Relaxed structures: Al2O3

Biaxial strain was applied to Al2O3 in the (001) plane. Positive strain is tensile. The atoms and the rest of the lattice relaxed, so that the only stress is the imposed one.

Al2O3 (Pna21), relaxed in r2SCAN+D3(BJ)-ATM:
{"group": "Pna2_1", "cell": {"a": 4.828, "b": 8.293, "c": 8.917}, "sites": [["Al", "4a", 0.1731, 0.0303, 0.0064], ["Al", "4a", 0.1773, 0.3477, 0.207], ["Al", "4a", 0.1835, 0.66, 0.0161], ["Al", "4a", 0.186, 0.3459, 0.7942], ["O", "4a", 0.019, 0.1684, 0.1474], ["O", "4a", 0.02, 0.8244, 0.1354], ["O", "4a", 0.0215, 0.488, 0.6417], ["O", "4a", 0.1567, 0.6686, 0.3806], ["O", "4a", 0.157, 0.3387, 0.406], ["O", "4a", 0.157, 0.9991, 0.4114]]}

Al2O3 (Pna21), -2% biaxial strain in the (001) plane, relaxed in r2SCAN:
{"group": "Pna2_1", "cell": {"a": 4.74, "b": 8.145, "c": 9.062}, "sites": [["Al", "4a", 0.1767, 0.0336, 0.0063], ["Al", "4a", 0.182, 0.3495, 0.2122], ["Al", "4a", 0.1857, 0.6594, 0.0167], ["Al", "4a", 0.1914, 0.3475, 0.7915], ["O", "4a", 0.0187, 0.4882, 0.6408], ["O", "4a", 0.0196, 0.8266, 0.1348], ["O", "4a", 0.0237, 0.169, 0.1482], ["O", "4a", 0.153, 0.6683, 0.378], ["O", "4a", 0.153, 0.9997, 0.4102], ["O", "4a", 0.1551, 0.3389, 0.4074]]}

Al2O3 (Pna21), -2% biaxial strain in the (001) plane, relaxed in PBEsol:
{"group": "Pna2_1", "cell": {"a": 4.755, "b": 8.161, "c": 9.087}, "sites": [["Al", "4a", 0.1766, 0.0335, 0.0063], ["Al", "4a", 0.1832, 0.3502, 0.2124], ["Al", "4a", 0.1857, 0.6595, 0.0167], ["Al", "4a", 0.1915, 0.3474, 0.7913], ["O", "4a", 0.0192, 0.4878, 0.6408], ["O", "4a", 0.0195, 0.827, 0.1349], ["O", "4a", 0.0251, 0.1692, 0.1483], ["O", "4a", 0.153, 0.9998, 0.41], ["O", "4a", 0.153, 0.6681, 0.3777], ["O", "4a", 0.1554, 0.339, 0.4077]]}

Al2O3 (Pna21), -2% biaxial strain in the (001) plane, relaxed in r2SCAN+D3(BJ)-ATM:
{"group": "Pna2_1", "cell": {"a": 4.731, "b": 8.128, "c": 9.043}, "sites": [["Al", "4a", 0.1766, 0.0334, 0.0063], ["Al", "4a", 0.1822, 0.3496, 0.2122], ["Al", "4a", 0.1855, 0.6594, 0.0167], ["Al", "4a", 0.1914, 0.3474, 0.7914], ["O", "4a", 0.0187, 0.4881, 0.6408], ["O", "4a", 0.0192, 0.8267, 0.135], ["O", "4a", 0.024, 0.169, 0.1481], ["O", "4a", 0.1529, 0.6683, 0.3782], ["O", "4a", 0.1531, 0.9998, 0.4099], ["O", "4a", 0.1554, 0.3388, 0.4074]]}

Al2O3 (Pna21), -1% biaxial strain in the (001) plane, relaxed in r2SCAN:
{"group": "Pna2_1", "cell": {"a": 4.788, "b": 8.228, "c": 8.998}, "sites": [["Al", "4a", 0.1748, 0.0319, 0.0063], ["Al", "4a", 0.1793, 0.3484, 0.2096], ["Al", "4a", 0.1847, 0.6598, 0.0165], ["Al", "4a", 0.1887, 0.3467, 0.793], ["O", "4a", 0.02, 0.8254, 0.135], ["O", "4a", 0.0202, 0.4881, 0.6413], ["O", "4a", 0.021, 0.1687, 0.1477], ["O", "4a", 0.1549, 0.6685, 0.3793], ["O", "4a", 0.1551, 0.9994, 0.4109], ["O", "4a", 0.1559, 0.3388, 0.4066]]}

Al2O3 (Pna21), -1% biaxial strain in the (001) plane, relaxed in PBEsol:
{"group": "Pna2_1", "cell": {"a": 4.804, "b": 8.244, "c": 9.019}, "sites": [["Al", "4a", 0.1747, 0.0317, 0.0063], ["Al", "4a", 0.1805, 0.3491, 0.2095], ["Al", "4a", 0.1845, 0.6599, 0.0164], ["Al", "4a", 0.1886, 0.3466, 0.7928], ["O", "4a", 0.0198, 0.8258, 0.1352], ["O", "4a", 0.0207, 0.4876, 0.6412], ["O", "4a", 0.0225, 0.1687, 0.1478], ["O", "4a", 0.1549, 0.6682, 0.3791], ["O", "4a", 0.1552, 0.9994, 0.4108], ["O", "4a", 0.1564, 0.3389, 0.4069]]}

Al2O3 (Pna21), -1% biaxial strain in the (001) plane, relaxed in r2SCAN+D3(BJ)-ATM:
{"group": "Pna2_1", "cell": {"a": 4.78, "b": 8.211, "c": 8.979}, "sites": [["Al", "4a", 0.1748, 0.0317, 0.0063], ["Al", "4a", 0.1796, 0.3485, 0.2095], ["Al", "4a", 0.1845, 0.6598, 0.0164], ["Al", "4a", 0.1887, 0.3466, 0.7929], ["O", "4a", 0.0196, 0.8256, 0.1352], ["O", "4a", 0.0201, 0.488, 0.6413], ["O", "4a", 0.0214, 0.1686, 0.1477], ["O", "4a", 0.1548, 0.6685, 0.3795], ["O", "4a", 0.1551, 0.9995, 0.4107], ["O", "4a", 0.1562, 0.3388, 0.4067]]}

Al2O3 (Pna21), +1% biaxial strain in the (001) plane, relaxed in r2SCAN:
{"group": "Pna2_1", "cell": {"a": 4.885, "b": 8.394, "c": 8.876}, "sites": [["Al", "4a", 0.1715, 0.0294, 0.0063], ["Al", "4a", 0.1749, 0.3468, 0.2046], ["Al", "4a", 0.1827, 0.6602, 0.0157], ["Al", "4a", 0.1835, 0.3453, 0.7955], ["O", "4a", 0.0163, 0.1685, 0.1472], ["O", "4a", 0.0206, 0.823, 0.1354], ["O", "4a", 0.023, 0.4882, 0.642], ["O", "4a", 0.1574, 0.3388, 0.4053], ["O", "4a", 0.1585, 0.6688, 0.3815], ["O", "4a", 0.1589, 0.9986, 0.4125]]}

Al2O3 (Pna21), +1% biaxial strain in the (001) plane, relaxed in PBEsol:
{"group": "Pna2_1", "cell": {"a": 4.901, "b": 8.411, "c": 8.886}, "sites": [["Al", "4a", 0.1714, 0.0289, 0.0064], ["Al", "4a", 0.176, 0.3474, 0.2041], ["Al", "4a", 0.1825, 0.6604, 0.0156], ["Al", "4a", 0.1831, 0.345, 0.7955], ["O", "4a", 0.0179, 0.1683, 0.1473], ["O", "4a", 0.0207, 0.8234, 0.1356], ["O", "4a", 0.0234, 0.4876, 0.6421], ["O", "4a", 0.158, 0.3389, 0.4055], ["O", "4a", 0.1587, 0.6685, 0.3815], ["O", "4a", 0.1592, 0.9985, 0.4126]]}

Al2O3 (Pna21), +1% biaxial strain in the (001) plane, relaxed in r2SCAN+D3(BJ)-ATM:
{"group": "Pna2_1", "cell": {"a": 4.876, "b": 8.377, "c": 8.855}, "sites": [["Al", "4a", 0.1714, 0.0292, 0.0064], ["Al", "4a", 0.1752, 0.3469, 0.2045], ["Al", "4a", 0.1826, 0.6602, 0.0157], ["Al", "4a", 0.1835, 0.3451, 0.7954], ["O", "4a", 0.0167, 0.1684, 0.1472], ["O", "4a", 0.0203, 0.8232, 0.1356], ["O", "4a", 0.0229, 0.488, 0.642], ["O", "4a", 0.1577, 0.3387, 0.4054], ["O", "4a", 0.1585, 0.6687, 0.3817], ["O", "4a", 0.1589, 0.9987, 0.4123]]}

Al2O3 (Pna21), +2% biaxial strain in the (001) plane, relaxed in r2SCAN:
{"group": "Pna2_1", "cell": {"a": 4.933, "b": 8.478, "c": 8.817}, "sites": [["Al", "4a", 0.1699, 0.0286, 0.0064], ["Al", "4a", 0.1731, 0.3462, 0.2024], ["Al", "4a", 0.181, 0.3446, 0.7964], ["Al", "4a", 0.1816, 0.6604, 0.0153], ["O", "4a", 0.0141, 0.1686, 0.147], ["O", "4a", 0.0207, 0.8216, 0.1356], ["O", "4a", 0.0245, 0.4883, 0.6424], ["O", "4a", 0.1582, 0.3388, 0.4048], ["O", "4a", 0.1603, 0.6689, 0.3824], ["O", "4a", 0.1607, 0.998, 0.4135]]}

Al2O3 (Pna21), +2% biaxial strain in the (001) plane, relaxed in PBEsol:
{"group": "Pna2_1", "cell": {"a": 4.95, "b": 8.494, "c": 8.822}, "sites": [["Al", "4a", 0.1696, 0.0279, 0.0065], ["Al", "4a", 0.174, 0.3467, 0.2015], ["Al", "4a", 0.1804, 0.3442, 0.7965], ["Al", "4a", 0.1812, 0.6606, 0.0151], ["O", "4a", 0.0157, 0.1683, 0.1471], ["O", "4a", 0.0206, 0.822, 0.1359], ["O", "4a", 0.0251, 0.4877, 0.6425], ["O", "4a", 0.159, 0.3389, 0.4048], ["O", "4a", 0.1606, 0.6686, 0.3826], ["O", "4a", 0.1614, 0.9979, 0.4137]]}

Al2O3 (Pna21), +2% biaxial strain in the (001) plane, relaxed in r2SCAN+D3(BJ)-ATM:
{"group": "Pna2_1", "cell": {"a": 4.924, "b": 8.46, "c": 8.795}, "sites": [["Al", "4a", 0.1699, 0.0283, 0.0065], ["Al", "4a", 0.1733, 0.3463, 0.2022], ["Al", "4a", 0.1809, 0.3444, 0.7964], ["Al", "4a", 0.1815, 0.6604, 0.0152], ["O", "4a", 0.0146, 0.1685, 0.147], ["O", "4a", 0.0205, 0.8218, 0.1358], ["O", "4a", 0.0244, 0.4881, 0.6424], ["O", "4a", 0.1585, 0.3387, 0.4048], ["O", "4a", 0.1602, 0.6688, 0.3827], ["O", "4a", 0.1608, 0.9981, 0.4132]]}

Al2O3 (Pna21), +2% biaxial strain in the (001) plane, other dimensions held, relaxed in r2SCAN:
{"group": "Pna2_1", "cell": {"a": 4.933, "b": 8.478, "c": 8.936}, "sites": [["Al", "4a", 0.1708, 0.0301, 0.0062], ["Al", "4a", 0.1732, 0.3463, 0.2046], ["Al", "4a", 0.1824, 0.3455, 0.796], ["Al", "4a", 0.1827, 0.6603, 0.0157], ["O", "4a", 0.0137, 0.1691, 0.1471], ["O", "4a", 0.0216, 0.8218, 0.1346], ["O", "4a", 0.0241, 0.4889, 0.6421], ["O", "4a", 0.1568, 0.3391, 0.4051], ["O", "4a", 0.1596, 0.998, 0.4137], ["O", "4a", 0.1597, 0.6689, 0.381]]}

Al2O3 (Pna21), +2% biaxial strain in the (001) plane, other dimensions held, relaxed in PBEsol:
{"group": "Pna2_1", "cell": {"a": 4.95, "b": 8.494, "c": 8.951}, "sites": [["Al", "4a", 0.1706, 0.0295, 0.0062], ["Al", "4a", 0.1742, 0.3468, 0.204], ["Al", "4a", 0.182, 0.3453, 0.7961], ["Al", "4a", 0.1824, 0.6604, 0.0156], ["O", "4a", 0.0151, 0.1689, 0.1472], ["O", "4a", 0.0218, 0.8223, 0.1347], ["O", "4a", 0.0245, 0.4883, 0.6421], ["O", "4a", 0.1575, 0.3392, 0.4052], ["O", "4a", 0.16, 0.6687, 0.381], ["O", "4a", 0.1601, 0.9979, 0.4139]]}

Al2O3 (Pna21), +2% biaxial strain in the (001) plane, other dimensions held, relaxed in r2SCAN+D3(BJ)-ATM:
{"group": "Pna2_1", "cell": {"a": 4.924, "b": 8.46, "c": 8.916}, "sites": [["Al", "4a", 0.1708, 0.0299, 0.0062], ["Al", "4a", 0.1735, 0.3464, 0.2044], ["Al", "4a", 0.1824, 0.3454, 0.796], ["Al", "4a", 0.1826, 0.6603, 0.0157], ["O", "4a", 0.0142, 0.1689, 0.1471], ["O", "4a", 0.0214, 0.8221, 0.1348], ["O", "4a", 0.0239, 0.4887, 0.6421], ["O", "4a", 0.1571, 0.339, 0.4051], ["O", "4a", 0.1596, 0.6689, 0.3812], ["O", "4a", 0.1596, 0.9981, 0.4135]]}
